Relaxed structures: CdI3

One point defect at a time was put into CdI3: Cd vacancy; I vacancy (site 3 of 4). The perfect cell has 32 atoms. Its lattice was held, and the atoms relaxed.

CdI3 (C2), relaxed in r2SCAN+D3(BJ) (our DFT code):
{"group": "C2", "cell": {"a": 12.7, "b": 6.926, "c": 8.757, "beta": 119.13}, "sites": [["Cd", "4c", 0.1887, 0.9922, 0.0852], ["I", "2a", 0, 0.7293, 0], ["I", "2b", 0, 0.7402, 0.5], ["I", "4c", 0.1132, 0.242, 0.7976], ["I", "4c", 0.2384, 0.2453, 0.3651]]}

CdI3 (C2), relaxed in vdW-DF-cx (SIESTA) (doubtful: it relaxed to a cell whose proportions differ from the given one's by over 8%):
{"group": "C2", "cell": {"a": 11.959, "b": 6.745, "c": 8.098, "beta": 114.56}, "sites": [["Cd", "4c", 0.1855, 0.9861, 0.0814], ["I", "2a", 0, 0.6998, 0], ["I", "2b", 0, 0.7473, 0.5], ["I", "4c", 0.1067, 0.239, 0.7778], ["I", "4c", 0.2265, 0.2657, 0.3612]]}

A neutral Cd vacancy in CdI3 (C2), 32-atom cell, relaxed in r2SCAN (our DFT code):
31
Lattice="-5.086 6.922 7.884 -5.086 -6.922 7.884 13.1071 0 0.5344" pbc="T T T"
I 0.423 -0.666 1.227
I 0.663 1.694 2.869
I 7.746 -2.016 3.156
I 3.582 1.433 3.976
I 10.387 -1.88 4.428
I 6.197 1.422 5.064
I -0.055 -1.746 5.208
I -2.754 -5.259 6.453
I -2.638 1.69 6.468
I 3.961 -1.837 6.71
I 4.604 5.059 6.892
Cd -0.88 -3.503 7.28
Cd -0.44 3.206 7.313
Cd 5.911 -0.042 7.6
I 1.733 1.493 7.894
I 1.287 -5.133 8.168
I 8.082 -1.703 8.257
Cd -3.015 0.032 8.737
Cd 3.263 -3.363 8.947
Cd 3.57 3.359 8.902
I -0.639 5.212 9.07
I -1.003 -1.756 9.543
I 5.768 1.758 9.718
I 4.958 -5.282 10.137
I -3.551 1.586 11.001
I 2.99 -1.512 11.146
I -7.46 -1.928 11.585
I -0.844 1.58 12.327
I -4.624 -2.657 12.468
I 1.74 1.721 13.696
Cd 1.046 0.177 15.956

A neutral Cd vacancy in CdI3 (C2), 32-atom cell, relaxed in PBEsol (our DFT code):
31
Lattice="-5.0586 6.6751 7.8835 -5.0586 -6.6751 7.8835 12.8346 0 0.4042" pbc="T T T"
I 0.379 -0.8 1.325
I 7.432 -1.939 2.946
I 0.61 1.586 2.914
I 3.462 1.386 3.93
I 10.001 -1.863 4.289
I 6.109 1.393 4.996
I -0.156 -1.727 5.213
I -2.711 1.618 6.378
I 3.825 -1.769 6.592
I -2.853 -5.135 6.663
I 4.363 4.932 6.728
Cd -0.517 3.097 7.211
Cd -0.917 -3.38 7.324
Cd 5.788 -0.015 7.487
I 1.613 1.367 7.706
I -4.966 -1.721 7.805
I 1.19 -5.061 8.154
Cd -3.002 0.071 8.708
Cd 3.397 3.236 8.73
Cd 3.118 -3.233 8.826
I -0.725 5.017 9.051
I -0.954 -1.635 9.551
I 5.607 1.754 9.606
I 4.854 -5.076 10.031
I -3.531 1.652 10.906
I 2.688 -1.386 10.952
I 5.313 -1.79 11.958
I -0.824 1.572 12.251
I -4.703 -2.515 12.424
I 1.727 1.673 13.627
Cd 0.93 0.147 15.841

A neutral Cd vacancy in CdI3 (C2), 32-atom cell, relaxed in r2SCAN+D3(BJ) (our DFT code):
31
Lattice="-4.7369 6.926 7.3648 -4.7369 -6.926 7.3648 12.6744 0 0.8005" pbc="T T T"
I 0.526 -0.718 1.034
I 0.774 1.681 2.645
I 7.499 -1.881 3.239
I 3.655 1.488 3.829
I 10.147 -1.756 4.455
I 0.174 -1.613 4.936
I 6.259 1.571 4.955
I -2.363 -5.299 5.82
I -2.562 1.723 6.115
I 4.023 -1.794 6.295
I 4.528 5.076 6.518
Cd -0.623 -3.519 6.862
Cd -0.341 3.188 6.981
Cd 5.916 -0.045 7.371
I 1.77 1.434 7.637
I 1.469 -5.251 7.698
I 7.96 -1.831 8.099
Cd -2.781 -0.038 8.326
Cd 3.37 -3.409 8.465
Cd 3.598 3.345 8.549
I -0.444 5.18 8.77
I -0.753 -1.808 9.149
I 5.76 1.772 9.47
I 5.063 -5.243 9.748
I 2.939 -1.548 10.645
I -3.315 1.53 10.566
I -4.206 -2.652 11.677
I 5.557 -1.914 11.671
I -0.498 1.602 11.663
I 2.136 1.754 12.892
Cd 1.397 0.111 15.072
